Relaxed structures: RbCu4S3

Shear strain was applied to RbCu4S3 between [110] and [001]. The strain is the decrease of the right angle between them, in hundredths of a radian. Indices refer to the conventional cell of the ordered crystal (P4/mmm). Only the atoms relaxed in the strained cells.

RbCu4S3 (P4/mmm), relaxed in PBE (GPAW):
{"group": "P4/mmm", "cell": {"a": 3.951, "c": 9.557}, "sites": [["Cu", "4i", 0, 0.5, 0.1551], ["Rb", "1b", 0, 0, 0.5], ["S", "1a", 0, 0, 0], ["S", "2h", 0.5, 0.5, 0.2825]]}

RbCu4S3 (P4/mmm), relaxed in PBE+D3 (CP2K):
{"group": "P4/mmm", "cell": {"a": 3.872, "c": 9.57}, "sites": [["Cu", "4i", 0, 0.5, 0.1522], ["Rb", "1b", 0, 0, 0.5], ["S", "1a", 0, 0, 0], ["S", "2h", 0.5, 0.5, 0.2844]]}

RbCu4S3 (P4/mmm), +1.8% shear strain between [110] and [001], relaxed in PBE (GPAW):
{"group": "C2/m", "cell": {"a": 5.586, "b": 5.586, "c": 9.559, "beta": 91.03}, "sites": [["Cu", "8j", 0.2484, 0.2488, 0.845], ["Rb", "2c", 0, 0, 0.5], ["S", "2a", 0, 0, 0], ["S", "4i", 0.0042, 0.5, 0.2825]]}

RbCu4S3 (P4/mmm), +1.8% shear strain between [110] and [001], relaxed in PBE+D3 (CP2K):
{"group": "C2/m", "cell": {"a": 5.478, "b": 5.478, "c": 9.557, "beta": 91.03}, "sites": [["Cu", "8j", 0.2491, 0.249, 0.8475], ["Rb", "2c", 0, 0, 0.5], ["S", "2a", 0, 0, 0], ["S", "4i", 0.0039, 0.5, 0.2847]]}

RbCu4S3 (P4/mmm), +3.6% shear strain between [110] and [001], relaxed in PBE (GPAW):
{"group": "C2/m", "cell": {"a": 5.586, "b": 5.586, "c": 9.56, "beta": 92.06}, "sites": [["Cu", "8j", 0.2468, 0.2476, 0.8451], ["Rb", "2c", 0, 0, 0.5], ["S", "2a", 0, 0, 0], ["S", "4i", 0.0083, 0.5, 0.2823]]}

RbCu4S3 (P4/mmm), +3.6% shear strain between [110] and [001], relaxed in PBE+D3 (CP2K):
{"group": "C2/m", "cell": {"a": 5.479, "b": 5.478, "c": 9.558, "beta": 92.06}, "sites": [["Cu", "8j", 0.2486, 0.2485, 0.8476], ["Rb", "2c", 0, 0, 0.5], ["S", "2a", 0, 0, 0], ["S", "4i", 0.0077, 0.5, 0.2846]]}

RbCu4S3 (P4/mmm), +5.4% shear strain between [110] and [001], relaxed in PBE (GPAW):
{"group": "C2/m", "cell": {"a": 5.588, "b": 5.586, "c": 9.562, "beta": 93.09}, "sites": [["Cu", "8j", 0.2455, 0.2467, 0.8452], ["Rb", "2c", 0, 0, 0.5], ["S", "2a", 0, 0, 0], ["S", "4i", 0.0126, 0.5, 0.2821]]}

RbCu4S3 (P4/mmm), +5.4% shear strain between [110] and [001], relaxed in PBE+D3 (CP2K):
{"group": "C2/m", "cell": {"a": 5.48, "b": 5.478, "c": 9.56, "beta": 93.09}, "sites": [["Cu", "8j", 0.2441, 0.2449, 0.8478], ["Rb", "2c", 0, 0, 0.5], ["S", "2a", 0, 0, 0], ["S", "4i", 0.0121, 0.5, 0.2843]]}
